Relaxed structures: AlB2

Biaxial strain was applied to AlB2 in the (0001) plane. Positive strain is tensile. The atoms and the rest of the lattice relaxed, so that the only stress is the imposed one.

AlB2 (P6/mmm), -1.5% biaxial strain in the (0001) plane, relaxed in PBEsol (VASP):
{"group": "P6/mmm", "cell": {"a": 2.956, "c": 3.256}, "sites": [["Al", "1a", 0, 0, 0], ["B", "2d", "1/3", "2/3", 0.5]]}

AlB2 (P6/mmm), -1.5% biaxial strain in the (0001) plane, relaxed in r2SCAN (GPAW):
{"group": "P6/mmm", "cell": {"a": 2.952, "c": 3.271}, "sites": [["Al", "1a", 0, 0, 0], ["B", "2d", "1/3", "2/3", 0.5]]}

AlB2 (P6/mmm), -1.5% biaxial strain in the (0001) plane, relaxed in PBE (CP2K):
{"group": "P6/mmm", "cell": {"a": 2.963, "c": 3.278}, "sites": [["Al", "1a", 0, 0, 0], ["B", "2d", "1/3", "2/3", 0.5]]}

AlB2 (P6/mmm), -3% biaxial strain in the (0001) plane, relaxed in PBEsol (VASP):
{"group": "P6/mmm", "cell": {"a": 2.911, "c": 3.278}, "sites": [["Al", "1a", 0, 0, 0], ["B", "2d", "1/3", "2/3", 0.5]]}

AlB2 (P6/mmm), -3% biaxial strain in the (0001) plane, relaxed in r2SCAN (GPAW):
{"group": "P6/mmm", "cell": {"a": 2.907, "c": 3.286}, "sites": [["Al", "1a", 0, 0, 0], ["B", "2d", "1/3", "2/3", 0.5]]}

AlB2 (P6/mmm), -3% biaxial strain in the (0001) plane, relaxed in PBE (CP2K):
{"group": "P6/mmm", "cell": {"a": 2.918, "c": 3.296}, "sites": [["Al", "1a", 0, 0, 0], ["B", "2d", "1/3", "2/3", 0.5]]}

AlB2 (P6/mmm), -4.5% biaxial strain in the (0001) plane, relaxed in PBEsol (VASP):
{"group": "P6/mmm", "cell": {"a": 2.866, "c": 3.287}, "sites": [["Al", "1a", 0, 0, 0], ["B", "2d", "1/3", "2/3", 0.5]]}

AlB2 (P6/mmm), -4.5% biaxial strain in the (0001) plane, relaxed in PBE (GPAW):
{"group": "P6/mmm", "cell": {"a": 2.875, "c": 3.315}, "sites": [["Al", "1a", 0, 0, 0], ["B", "2d", "1/3", "2/3", 0.5]]}

AlB2 (P6/mmm), -4.5% biaxial strain in the (0001) plane, relaxed in r2SCAN (GPAW):
{"group": "P6/mmm", "cell": {"a": 2.862, "c": 3.294}, "sites": [["Al", "1a", 0, 0, 0], ["B", "2d", "1/3", "2/3", 0.5]]}

AlB2 (P6/mmm), -4.5% biaxial strain in the (0001) plane, other dimensions held, relaxed in PBEsol (VASP):
{"group": "P6/mmm", "cell": {"a": 2.866, "c": 3.257}, "sites": [["Al", "1a", 0, 0, 0], ["B", "2d", "1/3", "2/3", 0.5]]}

AlB2 (P6/mmm), -4.5% biaxial strain in the (0001) plane, other dimensions held, relaxed in r2SCAN (GPAW):
{"group": "P6/mmm", "cell": {"a": 2.862, "c": 3.265}, "sites": [["Al", "1a", 0, 0, 0], ["B", "2d", "1/3", "2/3", 0.5]]}

AlB2 (P6/mmm), -4.5% biaxial strain in the (0001) plane, other dimensions held, relaxed in PBE (CP2K):
{"group": "P6/mmm", "cell": {"a": 2.873, "c": 3.274}, "sites": [["Al", "1a", 0, 0, 0], ["B", "2d", "1/3", "2/3", 0.5]]}
